Relaxed structures: Cs2NbOCl5

One point defect at a time was put into Cs2NbOCl5: Cl vacancy (site 2 of 2); Cs vacancy. The perfect cell has 36 atoms. Its lattice was held, and the atoms relaxed.

Cs2NbOCl5 (I4mm), relaxed in r2SCAN:
{"group": "I4mm", "cell": {"a": 7.138, "c": 10.78}, "sites": [["Cl", "2a", 0, 0, 0.4777], ["Cl", "8c", 0.2392, 0.2392, 0.2516], ["Cs", "4b", 0, 0.5, 0.0004], ["Nb", "2a", 0, 0, 0.2312], ["O", "2a", 0, 0, 0.0717]]}

Cs2NbOCl5 (I4mm), relaxed in PBEsol:
{"group": "I4mm", "cell": {"a": 7.032, "c": 10.654}, "sites": [["Cl", "2a", 0, 0, 0.478], ["Cl", "8c", 0.2411, 0.2411, 0.2522], ["Cs", "4b", 0, 0.5, 0.0002], ["Nb", "2a", 0, 0, 0.2313], ["O", "2a", 0, 0, 0.0692]]}

Cs2NbOCl5 (I4mm), relaxed in r2SCAN+D3(BJ):
{"group": "I4mm", "cell": {"a": 7.045, "c": 10.646}, "sites": [["Cl", "2a", 0, 0, 0.48], ["Cl", "8c", 0.2419, 0.2419, 0.2517], ["Cs", "4b", 0, 0.5, 0.0004], ["Nb", "2a", 0, 0, 0.2307], ["O", "2a", 0, 0, 0.0692]]}

A neutral Cl vacancy (site 2 of 2) in Cs2NbOCl5 (I4mm), 36-atom cell, spin-polarized, relaxed in r2SCAN:
35
Lattice="7.1381 -7.1381 0 -7.1381 -7.1381 0 0 -7.1381 -10.7805" pbc="T T T"
Cs -0.073 -17.906 -10.75
Cs -3.63 -14.349 -10.75
O -0.004 -14.28 -10.007
O -6.328 -13.466 -9.424
Cl -1.656 -8.795 -8.714
Nb -0.031 -14.307 -8.286
Nb -0.014 -7.152 -8.159
Cl -1.741 -16.018 -8.069
Cl 1.658 -16.05 -8.05
Cl -1.774 -12.618 -8.05
Cl 1.672 -12.605 -8.046
Cl 5.322 -12.64 -7.97
Cl 1.637 -8.954 -7.97
Cl 0.363 -6.775 -5.794
Cl 0.004 -14.272 -5.612
Cs 3.501 -14.323 -5.384
Cs -0.046 -10.775 -5.384
Cs 6.946 -10.557 -5.295
Cs 3.72 -7.33 -5.295
O -3.494 -10.632 -4.674
O 3.625 -10.651 -4.587
Nb -3.563 -10.701 -2.957
Nb 3.528 -10.749 -2.869
Cl 1.819 -12.458 -2.762
Cl 1.855 -5.283 -2.836
Cl -1.877 -12.435 -2.708
Cl -5.297 -9.015 -2.708
Cl -1.854 -8.992 -2.671
Cl 1.795 -9.042 -2.693
Cl -1.904 -5.343 -2.693
Cl 5.241 -9.035 -2.518
Cl -3.614 -10.752 -0.292
Cl 3.467 -10.809 -0.233
Cs 3.297 -7.132 -0.076
Cs 0.006 -3.841 -0.076

A neutral Cl vacancy (site 2 of 2) in Cs2NbOCl5 (I4mm), 36-atom cell, spin-polarized, relaxed in PBEsol:
35
Lattice="7.0322 -7.0322 0 -7.0322 -7.0322 0 0 -7.0322 -10.6544" pbc="T T T"
Cs -0.071 -17.617 -10.636
Cs -3.553 -14.136 -10.636
O 0.007 -14.058 -9.919
O -6.242 -13.274 -9.355
Cl -1.636 -8.668 -8.705
Nb -0.025 -14.09 -8.188
Nb -0.029 -7.061 -8.081
Cl -1.729 -15.794 -7.966
Cl 1.649 -15.825 -7.943
Cl 5.222 -12.486 -7.856
Cl -1.761 -12.415 -7.943
Cl 1.667 -12.398 -7.935
Cl 1.579 -8.842 -7.856
Cl 0.434 -6.598 -5.779
Cl 0.007 -14.058 -5.535
Cs 3.405 -14.136 -5.28
Cs -0.072 -10.659 -5.28
Cs 6.825 -10.369 -5.206
Cs 3.696 -7.239 -5.206
O 3.599 -10.466 -4.561
O -3.401 -10.434 -4.635
Nb -3.503 -10.535 -2.912
Nb 3.479 -10.586 -2.837
Cl 1.818 -5.214 -2.826
Cl -1.836 -12.267 -2.652
Cl 1.779 -12.286 -2.737
Cl -5.234 -8.868 -2.652
Cl 1.748 -8.896 -2.667
Cl -1.864 -5.285 -2.667
Cl -1.806 -8.838 -2.595
Cl 5.178 -8.887 -2.455
Cl -3.568 -10.6 -0.273
Cl 3.409 -10.656 -0.228
Cs 3.197 -7.029 -0.103
Cs 0.003 -3.835 -0.103

A neutral Cl vacancy (site 2 of 2) in Cs2NbOCl5 (I4mm), 36-atom cell, spin-polarized, relaxed in r2SCAN+D3(BJ):
35
Lattice="7.0452 -7.0452 0 -7.0452 -7.0452 0 0 -7.0452 -10.646" pbc="T T T"
Cs -0.065 -17.658 -10.62
Cs -3.568 -14.155 -10.62
O -0.009 -14.099 -9.907
O -6.253 -13.298 -9.333
Cl -1.672 -8.717 -8.533
Nb -0.031 -14.121 -8.184
Nb -0.021 -7.067 -8.054
Cl -1.738 -15.828 -7.962
Cl 1.656 -15.866 -7.949
Cl -1.775 -12.434 -7.949
Cl 1.669 -12.422 -7.95
Cl 5.242 -12.442 -7.879
Cl 1.649 -8.848 -7.879
Cl 0.314 -6.732 -5.677
Cl 0.012 -14.079 -5.521
Cs -0.051 -10.608 -5.329
Cs -3.562 -7.096 -5.329
Cs 6.881 -10.43 -5.243
Cs 3.66 -7.21 -5.243
O -3.466 -10.511 -4.642
O 3.57 -10.521 -4.565
Nb -3.521 -10.566 -2.921
Nb 3.483 -10.608 -2.845
Cl 1.808 -5.238 -2.783
Cl -1.833 -12.292 -2.668
Cl 1.778 -12.312 -2.717
Cl -5.247 -8.879 -2.668
Cl -1.812 -8.858 -2.652
Cl 1.756 -8.9 -2.665
Cl -1.855 -5.289 -2.665
Cl 5.195 -8.895 -2.502
Cl -3.561 -10.606 -0.262
Cl 3.434 -10.656 -0.21
Cs 3.274 -7.038 -0.069
Cs 0.008 -3.771 -0.069

A neutral Cs vacancy in Cs2NbOCl5 (I4mm), 36-atom cell, spin-polarized, relaxed in r2SCAN:
{"group": "Fmm2", "cell": {"a": 14.276, "b": 14.276, "c": 21.561}, "sites": [["Cl", "8c", 0, 0.2486, 0.0091], ["Cl", "8d", 0.2436, 0, 0.7613], ["Cl", "16e", 0.1193, 0.1346, 0.126], ["Cl", "16e", 0.1193, 0.128, 0.6195], ["Cl", "16e", 0.1285, 0.1185, 0.8741], ["Cl", "16e", 0.1342, 0.1192, 0.3748], ["Cs", "4a", 0, 0, 0.0037], ["Cs", "4a", 0, 0, 0.497], ["Cs", "4a", 0, 0, 0.7469], ["Cs", "8b", 0.25, 0.25, 0.0003], ["Cs", "8b", 0.25, 0.25, 0.2498], ["Nb", "8c", 0, 0.2478, 0.6357], ["Nb", "8d", 0.2494, 0, 0.8872], ["O", "8c", 0, 0.235, 0.7145], ["O", "8d", 0.2463, 0, 0.9668]]}

A neutral Cs vacancy in Cs2NbOCl5 (I4mm), 36-atom cell, spin-polarized, relaxed in PBEsol:
{"group": "Fmm2", "cell": {"a": 14.064, "b": 14.064, "c": 21.309}, "sites": [["Cl", "8c", 0, 0.2484, 0.0089], ["Cl", "8d", 0.2421, 0, 0.7621], ["Cl", "16e", 0.1203, 0.1344, 0.1259], ["Cl", "16e", 0.1203, 0.1266, 0.618], ["Cl", "16e", 0.1263, 0.1198, 0.8737], ["Cl", "16e", 0.1343, 0.1201, 0.3754], ["Cs", "4a", 0, 0, 0.0041], ["Cs", "4a", 0, 0, 0.4966], ["Cs", "4a", 0, 0, 0.7464], ["Cs", "8b", 0.25, 0.25, 0.0004], ["Cs", "8b", 0.25, 0.25, 0.2503], ["Nb", "8c", 0, 0.247, 0.6352], ["Nb", "8d", 0.2477, 0, 0.8873], ["O", "8c", 0, 0.2325, 0.7153], ["O", "8d", 0.243, 0, 0.9683]]}

A neutral Cs vacancy in Cs2NbOCl5 (I4mm), 36-atom cell, spin-polarized, relaxed in r2SCAN+D3(BJ):
{"group": "Fmm2", "cell": {"a": 14.09, "b": 14.09, "c": 21.292}, "sites": [["Cl", "8c", 0, 0.2483, 0.0086], ["Cl", "8d", 0.2461, 0, 0.7594], ["Cl", "16e", 0.1206, 0.1314, 0.1263], ["Cl", "16e", 0.1207, 0.1281, 0.6206], ["Cl", "16e", 0.1289, 0.1196, 0.8737], ["Cl", "16e", 0.1306, 0.1207, 0.3736], ["Cs", "4a", 0, 0, 0.0027], ["Cs", "4a", 0, 0, 0.498], ["Cs", "4a", 0, 0, 0.7475], ["Cs", "8b", 0.25, 0.25, 0.0002], ["Cs", "8b", 0.25, 0.25, 0.2497], ["Nb", "8c", 0, 0.2497, 0.6367], ["Nb", "8d", 0.2481, 0, 0.3866], ["O", "8c", 0, 0.2373, 0.7166], ["O", "8d", 0.2495, 0, 0.9672]]}
